Computed properties of ScY2N3 (Immm)

ScY2N3 was modelled from ScIn2N3 (Immm; itself made from InN by substitution) by replacing In by Y.

Method
We optimised the atoms and lattice with plane-wave r2SCAN in VASP, keeping the symmetry. We then ran the hybrid HSE06 (VASP) on the result. For comparison we relaxed it with PBEsol (VASP) and the machine-learned potential PET-OMat-S.

Computing times, on virtual CPUs of a shared Intel Xeon server
Method | k-points | One run
r2SCAN (VASP) | 8×8×8 | 5 min on 1 CPU
PBEsol (VASP) | 8×8×8 | 1.7 min on 1 CPU
LAK (VASP) | 8×8×8 | 4.6 min on 2 CPUs
TM (VASP) | 8×8×8 | 4.2 min on 1 CPU
r2SCANh (VASP) | 5×5×5 | 8.9 min on 16 CPUs
HSE06 (VASP) | 5×5×5 | 16 min on 16 CPUs
PET-OMat-S | n/a | under 1 s on 1 CPU
One run is the wall time to compute the 6-atom cell from scratch, at fixed geometry with those k-points, plus any analysis of its bands, orbitals and charges, which differs between methods. Semilocal runs correct the energies, forces and stresses of HSE06 (VASP) for a coarse k-mesh, and a single run's time leaves them out.

The HSE06 k-mesh is coarse, which can put its gap about 0.05 eV off.

Structure
data_ScY2N3
_symmetry_space_group_name_H-M 'Immm'
_symmetry_Int_Tables_number 71
_cell_length_a 3.37
_cell_length_b 4.792
_cell_length_c 10.129
_cell_angle_alpha 90
_cell_angle_beta 90
_cell_angle_gamma 90
loop_
_atom_site_label
_atom_site_fract_x
_atom_site_fract_y
_atom_site_fract_z
N1 0 0.5 0.1581
N2 0.5 0 0
Sc1 0 0 0.5
Y1 0 0 0.1654

Y has 6 N at 2.38 to 2.46 Å; Sc has 6 N at 2.32 to 2.40 Å.

Properties
Property | Method and value
Band gap (eV) | r2SCAN gives 0.51, HSE06 gives 1.04, PBEsol gives 0.00
Formation energy (eV/atom) | r2SCAN gives −2.038, PBEsol gives −1.903, PET-OMat-S gives −1.799
Volume per atom (Å³) | r2SCAN gives 13.63, PBEsol gives 13.29, PET-OMat-S gives 13.69
Bulk modulus (GPa) | PBEsol gives 181, PET-OMat-S gives 163
Harmonic-mean hole mass (m_e) | r2SCAN gives 0.38, HSE06 gives 0.36
Shear modulus (GPa) | PBEsol gives 134, PET-OMat-S gives 124
Debye temperature from elasticity (K) | PBEsol gives 685, PET-OMat-S gives 660

In r2SCAN the valence edge is mainly N p; the conduction edge is mainly Y d and Sc d.

Stability
At 0 K, r2SCAN finds no imaginary vibration at the zone centre, though PBEsol in the program Quantum ESPRESSO finds a vibration that is very soft or unstable.